Relaxed structures: Pb2HfSnO6

In Pb2HfSnO6, every Pb atom was replaced by Mg, Ge or Sr. Each began in the structure of Pb2HfSnO6, and the atoms and the lattice relaxed within its symmetry.

Mg2HfSnO6 (I4/m), unstable to distortion according to a learned potential, relaxed in PBEsol (VASP):
{"group": "I4/m", "cell": {"a": 5.519, "c": 7.85}, "sites": [["Hf", "2b", 0, 0, 0.5], ["Mg", "4d", 0, 0.5, 0.25], ["O", "4e", 0, 0, 0.249], ["O", "8h", 0.1612, 0.3386, 0], ["Sn", "2a", 0, 0, 0]]}
